Computed properties of NaLiZnTe2 (P3m1)

The starting structure is a calculated one, made by putting other elements into a structure from the Materials Project or the Crystallography Open Database and relaxing it with the learned potential PET-OMat.

How was it computed?
Structure relaxed by HSE06 in our DFT code. Also run on that structure: r2SCAN+SOC (our DFT code). Relaxed separately: r2SCAN (our DFT code).

Computing times, on virtual CPUs of a shared AMD EPYC server
Method | k-points | One run
HSE06 (our DFT code) | 7×7×4 | 50 s on 2 CPUs
HSE06 (VASP) | 4×4×2 | not given
r2SCAN (our DFT code) | 7×7×4 | 35 s on 1 CPU
MS-B86bl (VASP) | 7×7×4 | not given
r2SCAN+SOC (our DFT code) | 7×7×4 | 62 s on 2 CPUs
One run is the wall time to compute the 5-atom cell from scratch, at fixed geometry with those k-points, plus any analysis of its bands, orbitals and charges, which differs between methods. Semilocal runs correct the energies, forces and stresses of HSE06 (VASP) for a coarse k-mesh, and a single run's time leaves them out.

Where are the atoms?
The crystal is trigonal (P3m1). Its primitive cell in POSCAR format:
NaLiZnTe2
1.0
4.4702 0 0
-2.2351 -3.8713 0
0 0 -7.6449
Li Na Zn Te
1 1 1 2
Direct
0.6667 0.3333 0.6677
0 0 0.0012
0.3333 0.6667 0.4234
0.6667 0.3333 0.2936
0.3333 0.6667 0.768

Na has 6 Te at 3.14 to 3.41 Å; Li has 4 Te at 2.69 to 2.86 Å; Zn has 4 Te at 2.63 to 2.77 Å.

What is known of its stability?
At 0 K, PBEsol in our DFT code finds no imaginary vibration at the zone centre.

What does the calculation predict?
Property | HSE06 | r2SCAN | r2SCAN+SOC
Band gap (eV) | 1.77 | 1.41 | 1.15
Formation energy (eV/atom) | −0.911 | −0.918 | n/a
Volume per atom (Å³) | 26.46 | 26.25 | n/a
Harmonic-mean electron mass (m_e) | n/a | 0.146 | 0.141
Harmonic-mean hole mass (m_e) | n/a | 0.46 | 0.37

In HSE06 the gap is direct; the valence edge is mainly Te p; the conduction edge is mainly Zn s and Te s. Local-orbital optB88-vdW in the program CP2K has no result, as it failed a test of convergence.